Relaxed structures: LiZn3

In LiZn3, one Li atom in 6 was replaced by Cu or Ga. All runs used one cell of 24 atoms, in which the atoms and the lattice relaxed.

Cu substituting for Li in LiZn3 (P63/mmc), 1 in 6, relaxed in r2SCAN (VASP):
{"group": "R32", "cell": {"a": 9.385, "c": 12.894}, "sites": [["Cu", "3a", 0, 0, 0], ["Li", "6c", 0, 0, 0.336], ["Li", "9e", 0, 0.67, 0.5], ["Zn", "9d", 0, 0.4999, 0], ["Zn", "9e", 0, 0.1672, 0.5], ["Zn", "18f", 0.0007, 0.5022, 0.6665], ["Zn", "18f", 0.0015, 0.1661, 0.8339]]}

Cu substituting for Li in LiZn3 (P63/mmc), 1 in 6, relaxed in PBEsol (VASP):
{"group": "R32", "cell": {"a": 9.334, "c": 12.848}, "sites": [["Cu", "3b", 0, 0, 0.5], ["Li", "6c", 0, 0, 0.1655], ["Li", "9d", 0, 0.669, 0], ["Zn", "9d", 0, 0.1668, 0], ["Zn", "9e", 0, 0.4997, 0.5], ["Zn", "18f", 0.0007, 0.5027, 0.1666], ["Zn", "18f", 0.0021, 0.1662, 0.3341]]}

Ga substituting for Li in LiZn3 (P63/mmc), 1 in 6, relaxed in r2SCAN (VASP):
{"group": "R32", "cell": {"a": 9.472, "c": 12.942}, "sites": [["Ga", "3b", 0, 0, 0.5], ["Li", "6c", 0, 0, 0.1649], ["Li", "9d", 0, 0.6711, 0], ["Zn", "9d", 0, 0.167, 0], ["Zn", "9e", 0, 0.4997, 0.5], ["Zn", "18f", 0.001, 0.169, 0.3317], ["Zn", "18f", 0.005, 0.5052, 0.8326]]}

Ga substituting for Li in LiZn3 (P63/mmc), 1 in 6, relaxed in PBEsol (VASP):
{"group": "R32", "cell": {"a": 9.423, "c": 12.912}, "sites": [["Ga", "3b", 0, 0, 0.5], ["Li", "6c", 0, 0, 0.1651], ["Li", "9d", 0, 0.6688, 0], ["Zn", "9d", 0, 0.1665, 0], ["Zn", "9e", 0, 0.4997, 0.5], ["Zn", "18f", 0.0009, 0.1689, 0.3315], ["Zn", "18f", 0.0048, 0.5048, 0.8324]]}
